Relaxed structures: Rh3InPbS2

One point defect at a time was put into Rh3InPbS2: S vacancy; Rh-on-S antisite; Pb vacancy. The perfect cell has 28 atoms. Its lattice was held, and the atoms relaxed.

Rh3InPbS2 (R-3m), relaxed in r2SCAN (VASP):
{"group": "R-3m", "cell": {"a": 5.688, "c": 13.813}, "sites": [["In", "3b", 0, 0, 0.5], ["Pb", "3a", 0, 0, 0], ["Rh", "9d", 0, 0.5, 0.5], ["S", "6c", 0, 0, 0.2826]]}

Rh3InPbS2 (R-3m), relaxed in PBEsol (VASP):
{"group": "R-3m", "cell": {"a": 5.633, "c": 13.696}, "sites": [["In", "3b", 0, 0, 0.5], ["Pb", "3a", 0, 0, 0], ["Rh", "9d", 0, 0.5, 0.5], ["S", "6c", 0, 0, 0.2836]]}

A neutral S vacancy in Rh3InPbS2 (R-3m), 28-atom cell, relaxed in r2SCAN (VASP):
{"group": "R3m", "cell": {"a": 11.375, "c": 13.813}, "sites": [["In", "3a", 0, 0, 0.4819], ["In", "9b", 0.0034, 0.5017, 0.498], ["Pb", "3a", 0, 0, 0.0069], ["Pb", "9b", 0.175, 0.35, 0.3361], ["Rh", "9b", 0.084, 0.1681, 0.1698], ["Rh", "9b", 0.1579, 0.079, 0.8381], ["Rh", "18c", 0.084, 0.4171, 0.1664], ["S", "3a", 0, 0, 0.2837], ["S", "9b", 0.0022, 0.5011, 0.7172], ["S", "9b", 0.1676, 0.3351, 0.6118]]}

A neutral S vacancy in Rh3InPbS2 (R-3m), 28-atom cell, relaxed in PBEsol (VASP):
{"group": "R3m", "cell": {"a": 11.267, "c": 13.696}, "sites": [["In", "3a", 0, 0, 0.4832], ["In", "9b", 0.0033, 0.5017, 0.4975], ["Pb", "3a", 0, 0, 0.0065], ["Pb", "9b", 0.1744, 0.3487, 0.3359], ["Rh", "9b", 0.084, 0.1681, 0.1699], ["Rh", "9b", 0.1587, 0.0794, 0.8382], ["Rh", "18c", 0.0842, 0.4172, 0.1663], ["S", "3a", 0, 0, 0.2846], ["S", "9b", 0.0022, 0.5011, 0.7161], ["S", "9b", 0.1674, 0.3348, 0.6131]]}

A neutral Rh-on-S antisite in Rh3InPbS2 (R-3m), 28-atom cell, relaxed in r2SCAN (VASP):
{"group": "R3m", "cell": {"a": 11.375, "c": 13.813}, "sites": [["In", "3a", 0, 0, 0.4789], ["In", "9b", 0.0018, 0.5009, 0.5001], ["Pb", "3a", 0, 0, 0.0069], ["Pb", "9b", 0.1786, 0.3573, 0.3368], ["Rh", "3a", 0, 0, 0.6788], ["Rh", "9b", 0.0838, 0.1677, 0.1704], ["Rh", "9b", 0.1574, 0.0787, 0.8383], ["Rh", "18c", 0.0015, 0.2527, 0.5012], ["S", "3a", 0, 0, 0.2848], ["S", "9b", 0.0008, 0.5004, 0.7197], ["S", "9b", 0.1686, 0.3371, 0.6159]]}

A neutral Rh-on-S antisite in Rh3InPbS2 (R-3m), 28-atom cell, relaxed in PBEsol (VASP):
{"group": "R3m", "cell": {"a": 11.267, "c": 13.696}, "sites": [["In", "3a", 0, 0, 0.4788], ["In", "9b", 0.0019, 0.501, 0.4996], ["Pb", "3a", 0, 0, 0.0071], ["Pb", "9b", 0.1781, 0.3561, 0.3368], ["Rh", "3a", 0, 0, 0.678], ["Rh", "9b", 0.084, 0.168, 0.1706], ["Rh", "9b", 0.1579, 0.0789, 0.8388], ["Rh", "18c", 0.0015, 0.2522, 0.5011], ["S", "3a", 0, 0, 0.2853], ["S", "9b", 0.0008, 0.5004, 0.7186], ["S", "9b", 0.1682, 0.3363, 0.6171]]}

A neutral Pb vacancy in Rh3InPbS2 (R-3m), 28-atom cell, relaxed in r2SCAN (VASP):
{"group": "R-3m", "cell": {"a": 11.375, "c": 13.813}, "sites": [["In", "3b", 0, 0, 0.5], ["In", "9d", 0, 0.5, 0.5], ["Pb", "9e", 0, 0.5, 0], ["Rh", "18g", 0, 0.2508, 0.5], ["Rh", "18h", 0.0838, 0.1675, 0.1776], ["S", "6c", 0, 0, 0.29], ["S", "18h", 0.0105, 0.5052, 0.7198]]}

A neutral Pb vacancy in Rh3InPbS2 (R-3m), 28-atom cell, relaxed in PBEsol (VASP):
{"group": "R-3m", "cell": {"a": 11.267, "c": 13.696}, "sites": [["In", "3b", 0, 0, 0.5], ["In", "9d", 0, 0.5, 0.5], ["Pb", "9e", 0, 0.5, 0], ["Rh", "18g", 0, 0.2509, 0.5], ["Rh", "18h", 0.0836, 0.1671, 0.1768], ["S", "6c", 0, 0, 0.2906], ["S", "18h", 0.0107, 0.5053, 0.7187]]}
